Relaxed structures: Mn2CrGeS6

In Mn2CrGeS6, every Ge atom was replaced by Si, Ti or Sn. Each began in the structure of Mn2CrGeS6, and the atoms and the lattice relaxed within its symmetry.

Mn2CrGeS6 (R3), spin-polarized, relaxed in r2SCAN:
{"group": "R3", "cell": {"a": 6.145, "c": 16.539}, "sites": [["Cr", "3a", 0, 0, 0.6891], ["Ge", "3a", 0, 0, 0.1953], ["Mn", "3a", 0, 0, 0.4958], ["Mn", "3a", 0, 0, 0.9998], ["S", "9b", 0.014, 0.3081, 0.5932], ["S", "9b", 0.0208, 0.668, 0.7582]]}

Mn2CrSiS6 (R3), spin-polarized, relaxed in PBEsol:
{"group": "R3", "cell": {"a": 5.777, "c": 15.545}, "sites": [["Cr", "3a", 0, 0, 0.3102], ["Mn", "3a", 0, 0, 0.0036], ["Mn", "3a", 0, 0, 0.5007], ["S", "9b", 0.0252, 0.351, 0.075], ["S", "9b", 0.0292, 0.6768, 0.5721], ["Si", "3a", 0, 0, 0.8097]]}

Mn2CrTiS6 (R3), spin-polarized, not the ground state, relaxed in PBEsol:
{"group": "R3", "cell": {"a": 5.771, "c": 15.885}, "sites": [["Cr", "3a", 0, 0, 0.6824], ["Mn", "3a", 0, 0, 0.0074], ["Mn", "3a", 0, 0, 0.5024], ["S", "9b", 0.0031, 0.3507, 0.2619], ["S", "9b", 0.0038, 0.6693, 0.0922], ["Ti", "3a", 0, 0, 0.1798]]}

Mn2CrSnS6 (R3), spin-polarized, relaxed in PBEsol:
{"group": "R3", "cell": {"a": 6.153, "c": 16.206}, "sites": [["Cr", "3a", 0, 0, 0.311], ["Mn", "3a", 0, 0, 0.5051], ["Mn", "3a", 0, 0, 0.9975], ["S", "9b", 0.0162, 0.6757, 0.5782], ["S", "9b", 0.0691, 0.3544, 0.073], ["Sn", "3a", 0, 0, 0.7984]]}

Mn2CrSiS6 (R3), held on the lattice of Mn2CrGeS6, spin-polarized, relaxed in r2SCAN:
{"group": "R3", "cell": {"a": 6.145, "c": 16.539}, "sites": [["Cr", "3a", 0, 0, 0.691], ["Mn", "3a", 0, 0, 0.4969], ["Mn", "3a", 0, 0, 0.9933], ["S", "9b", 0.0316, 0.3416, 0.2584], ["S", "9b", 0.0371, 0.6749, 0.7629], ["Si", "3a", 0, 0, 0.1894]]}

Mn2CrSiS6 (R3), held on the lattice of Mn2CrGeS6, spin-polarized, relaxed in PBEsol:
{"group": "R3", "cell": {"a": 5.876, "c": 15.678}, "sites": [["Cr", "3a", 0, 0, 0.6901], ["Mn", "3a", 0, 0, 0.499], ["Mn", "3a", 0, 0, 0.9958], ["S", "9b", 0.0082, 0.3134, 0.5919], ["S", "9b", 0.0111, 0.6983, 0.0946], ["Si", "3a", 0, 0, 0.1902]]}
